Relaxed structures: KAgC2

In KAgC2, one Ag atom in 8 was replaced by Cu or Cd. All runs used one cell of 32 atoms, in which the atoms and the lattice relaxed.

KAgC2 (P4/mmm), relaxed in rev-vdW-DF2 (CP2K):
{"group": "P4/mmm", "cell": {"a": 4.228, "c": 5.341}, "sites": [["Ag", "1d", 0.5, 0.5, 0.5], ["C", "2h", 0.5, 0.5, 0.1169], ["K", "1a", 0, 0, 0]]}

Cu substituting for Ag in KAgC2 (P4/mmm), 1 in 8, relaxed in r2SCAN (our DFT code):
{"group": "I4/mmm", "cell": {"a": 12.029, "c": 10.503}, "sites": [["Ag", "2a", 0, 0, 0], ["Ag", "4c", 0, 0.5, 0], ["Ag", "8h", 0.2484, 0.2484, 0], ["C", "4e", 0, 0, 0.2007], ["C", "4e", 0, 0, 0.3198], ["C", "8g", 0, 0.5, 0.1911], ["C", "16m", 0.2493, 0.2493, 0.1911], ["Cu", "2b", 0, 0, 0.5], ["K", "16n", 0, 0.2499, 0.2536]]}

Cu substituting for Ag in KAgC2 (P4/mmm), 1 in 8, relaxed in PBEsol (our DFT code):
{"group": "I4/mmm", "cell": {"a": 11.953, "c": 10.439}, "sites": [["Ag", "2a", 0, 0, 0], ["Ag", "4c", 0, 0.5, 0], ["Ag", "8h", 0.2486, 0.2486, 0], ["C", "4e", 0, 0, 0.1991], ["C", "4e", 0, 0, 0.3197], ["C", "8g", 0, 0.5, 0.1904], ["C", "16m", 0.2494, 0.2494, 0.1904], ["Cu", "2b", 0, 0, 0.5], ["K", "16n", 0, 0.2499, 0.253]]}

Cu substituting for Ag in KAgC2 (P4/mmm), 1 in 8, relaxed in r2SCAN+rVV10 (our DFT code):
{"group": "I4/mmm", "cell": {"a": 11.871, "c": 10.486}, "sites": [["Ag", "2a", 0, 0, 0], ["Ag", "4c", 0, 0.5, 0], ["Ag", "8h", 0.2479, 0.2479, 0], ["C", "4e", 0, 0, 0.2005], ["C", "4e", 0, 0, 0.3199], ["C", "8g", 0, 0.5, 0.191], ["C", "16m", 0.2491, 0.2491, 0.1911], ["Cu", "2b", 0, 0, 0.5], ["K", "16n", 0, 0.2499, 0.2539]]}

Cu substituting for Ag in KAgC2 (P4/mmm), 1 in 8, relaxed in HSE06 (our DFT code):
{"group": "I4/mmm", "cell": {"a": 12.203, "c": 10.55}, "sites": [["Ag", "2a", 0, 0, 0], ["Ag", "4c", 0, 0.5, 0], ["Ag", "8h", 0.2491, 0.2491, 0], ["C", "4e", 0, 0, 0.2002], ["C", "4e", 0, 0, 0.3184], ["C", "8g", 0, 0.5, 0.1915], ["C", "16m", 0.2496, 0.2496, 0.1915], ["Cu", "2b", 0, 0, 0.5], ["K", "16n", 0, 0.2498, 0.253]]}

Cu substituting for Ag in KAgC2 (P4/mmm), 1 in 8, relaxed in rev-vdW-DF2 (CP2K):
{"group": "I4/mmm", "cell": {"a": 11.964, "c": 10.592}, "sites": [["Ag", "2a", 0, 0, 0], ["Ag", "4c", 0, 0.5, 0], ["Ag", "8h", 0.2479, 0.2479, 0], ["C", "4e", 0, 0, 0.2006], ["C", "4e", 0, 0, 0.3196], ["C", "8g", 0, 0.5, 0.1912], ["C", "16m", 0.249, 0.249, 0.1912], ["Cu", "2b", 0, 0, 0.5], ["K", "16n", 0, 0.2498, 0.2539]]}

Cd substituting for Ag in KAgC2 (P4/mmm), 1 in 8, relaxed in r2SCAN (our DFT code):
{"group": "I4/mmm", "cell": {"a": 11.981, "c": 10.584}, "sites": [["Ag", "2a", 0, 0, 0], ["Ag", "4c", 0, 0.5, 0], ["Ag", "8h", 0.2458, 0.2458, 0.5], ["C", "4e", 0, 0, 0.1907], ["C", "4e", 0, 0, 0.3081], ["C", "8g", 0, 0.5, 0.1914], ["C", "16m", 0.2482, 0.2482, 0.3086], ["Cd", "2b", 0, 0, 0.5], ["K", "16n", 0, 0.2525, 0.2369]]}

Cd substituting for Ag in KAgC2 (P4/mmm), 1 in 8, relaxed in PBEsol (our DFT code):
{"group": "I4/mmm", "cell": {"a": 11.892, "c": 10.516}, "sites": [["Ag", "2a", 0, 0, 0], ["Ag", "4c", 0, 0.5, 0], ["Ag", "8h", 0.2458, 0.2458, 0.5], ["C", "4e", 0, 0, 0.1898], ["C", "4e", 0, 0, 0.3085], ["C", "8g", 0, 0.5, 0.1907], ["C", "16m", 0.2482, 0.2482, 0.3093], ["Cd", "2b", 0, 0, 0.5], ["K", "16n", 0, 0.2525, 0.2369]]}

Cd substituting for Ag in KAgC2 (P4/mmm), 1 in 8, relaxed in r2SCAN+rVV10 (our DFT code):
{"group": "I4/mmm", "cell": {"a": 11.823, "c": 10.567}, "sites": [["Ag", "2a", 0, 0, 0], ["Ag", "4c", 0, 0.5, 0], ["Ag", "8h", 0.2453, 0.2453, 0.5], ["C", "4e", 0, 0, 0.1906], ["C", "4e", 0, 0, 0.308], ["C", "8g", 0, 0.5, 0.1914], ["C", "16m", 0.248, 0.248, 0.3087], ["Cd", "2b", 0, 0, 0.5], ["K", "16n", 0, 0.2523, 0.2357]]}

Cd substituting for Ag in KAgC2 (P4/mmm), 1 in 8, relaxed in HSE06 (our DFT code):
{"group": "I4/mmm", "cell": {"a": 12.158, "c": 10.623}, "sites": [["Ag", "2a", 0, 0, 0], ["Ag", "4c", 0, 0.5, 0], ["Ag", "8h", 0.2464, 0.2464, 0.5], ["C", "4e", 0, 0, 0.1915], ["C", "4e", 0, 0, 0.3081], ["C", "8g", 0, 0.5, 0.1918], ["C", "16m", 0.2486, 0.2486, 0.3083], ["Cd", "2b", 0, 0, 0.5], ["K", "16n", 0, 0.2531, 0.2388]]}

Cd substituting for Ag in KAgC2 (P4/mmm), 1 in 8, relaxed in rev-vdW-DF2 (CP2K):
{"group": "I4/mmm", "cell": {"a": 11.911, "c": 10.677}, "sites": [["Ag", "2a", 0, 0, 0], ["Ag", "4c", 0, 0.5, 0], ["Ag", "8h", 0.2453, 0.2453, 0.5], ["C", "4e", 0, 0, 0.1906], ["C", "4e", 0, 0, 0.3078], ["C", "8g", 0, 0.5, 0.1915], ["C", "16m", 0.248, 0.248, 0.3085], ["Cd", "2b", 0, 0, 0.5], ["K", "16n", 0, 0.2523, 0.2361]]}
